Relaxed structures: Ni3Sn

In Ni3Sn, every Ni atom was replaced by Si, Pd or Ag. Each began in the structure of Ni3Sn, and the atoms and the lattice relaxed within its symmetry.

Ni3Sn (I4/mmm), relaxed in optB88-vdW (CP2K):
{"group": "I4/mmm", "cell": {"a": 3.846, "c": 7.158}, "sites": [["Ni", "2a", 0, 0, 0], ["Ni", "4d", 0, 0.5, 0.25], ["Sn", "2b", 0, 0, 0.5]]}

Si3Sn (I4/mmm), unstable to distortion according to a learned potential, relaxed in r2SCAN (our DFT code):
{"group": "I4/mmm", "cell": {"a": 4.548, "c": 6.947}, "sites": [["Si", "2a", 0, 0, 0], ["Si", "4d", 0, 0.5, 0.25], ["Sn", "2b", 0, 0, 0.5]]}

Si3Sn (I4/mmm), unstable to distortion according to a learned potential, relaxed in PBEsol (our DFT code):
{"group": "I4/mmm", "cell": {"a": 4.534, "c": 6.85}, "sites": [["Si", "2a", 0, 0, 0], ["Si", "4d", 0, 0.5, 0.25], ["Sn", "2b", 0, 0, 0.5]]}

Si3Sn (I4/mmm), unstable to distortion according to a learned potential, relaxed in r2SCAN+rVV10 (our DFT code):
{"group": "I4/mmm", "cell": {"a": 4.539, "c": 6.913}, "sites": [["Si", "2a", 0, 0, 0], ["Si", "4d", 0, 0.5, 0.25], ["Sn", "2b", 0, 0, 0.5]]}

Si3Sn (I4/mmm), unstable to distortion according to a learned potential, relaxed in optB88-vdW (CP2K):
{"group": "I4/mmm", "cell": {"a": 4.631, "c": 7.377}, "sites": [["Si", "2a", 0, 0, 0], ["Si", "4d", 0, 0.5, 0.25], ["Sn", "2b", 0, 0, 0.5]]}

Pd3Sn (I4/mmm), relaxed in r2SCAN+rVV10 (our DFT code):
{"group": "I4/mmm", "cell": {"a": 4.08, "c": 7.589}, "sites": [["Pd", "2a", 0, 0, 0], ["Pd", "4d", 0, 0.5, 0.25], ["Sn", "2b", 0, 0, 0.5]]}

Pd3Sn (I4/mmm), relaxed in optB88-vdW (CP2K):
{"group": "I4/mmm", "cell": {"a": 4.177, "c": 7.751}, "sites": [["Pd", "2a", 0, 0, 0], ["Pd", "4d", 0, 0.5, 0.25], ["Sn", "2b", 0, 0, 0.5]]}

Ag3Sn (I4/mmm), relaxed in r2SCAN+rVV10 (our DFT code):
{"group": "I4/mmm", "cell": {"a": 4.211, "c": 8.34}, "sites": [["Ag", "2a", 0, 0, 0], ["Ag", "4d", 0, 0.5, 0.25], ["Sn", "2b", 0, 0, 0.5]]}

Ag3Sn (I4/mmm), relaxed in optB88-vdW (CP2K):
{"group": "I4/mmm", "cell": {"a": 4.339, "c": 8.561}, "sites": [["Ag", "2a", 0, 0, 0], ["Ag", "4d", 0, 0.5, 0.25], ["Sn", "2b", 0, 0, 0.5]]}

Pd3Sn (I4/mmm), held on the lattice of Ni3Sn, relaxed in r2SCAN (our DFT code):
{"group": "I4/mmm", "cell": {"a": 3.774, "c": 7.054}, "sites": [["Pd", "2a", 0, 0, 0], ["Pd", "4d", 0, 0.5, 0.25], ["Sn", "2b", 0, 0, 0.5]]}

Pd3Sn (I4/mmm), held on the lattice of Ni3Sn, relaxed in PBEsol (our DFT code):
{"group": "I4/mmm", "cell": {"a": 3.752, "c": 7.072}, "sites": [["Pd", "2a", 0, 0, 0], ["Pd", "4d", 0, 0.5, 0.25], ["Sn", "2b", 0, 0, 0.5]]}

Pd3Sn (I4/mmm), held on the lattice of Ni3Sn, relaxed in r2SCAN+rVV10 (our DFT code):
{"group": "I4/mmm", "cell": {"a": 3.759, "c": 7.034}, "sites": [["Pd", "2a", 0, 0, 0], ["Pd", "4d", 0, 0.5, 0.25], ["Sn", "2b", 0, 0, 0.5]]}

Pd3Sn (I4/mmm), held on the lattice of Ni3Sn, relaxed in optB88-vdW (CP2K):
{"group": "I4/mmm", "cell": {"a": 3.846, "c": 7.157}, "sites": [["Pd", "2a", 0, 0, 0], ["Pd", "4d", 0, 0.5, 0.25], ["Sn", "2b", 0, 0, 0.5]]}
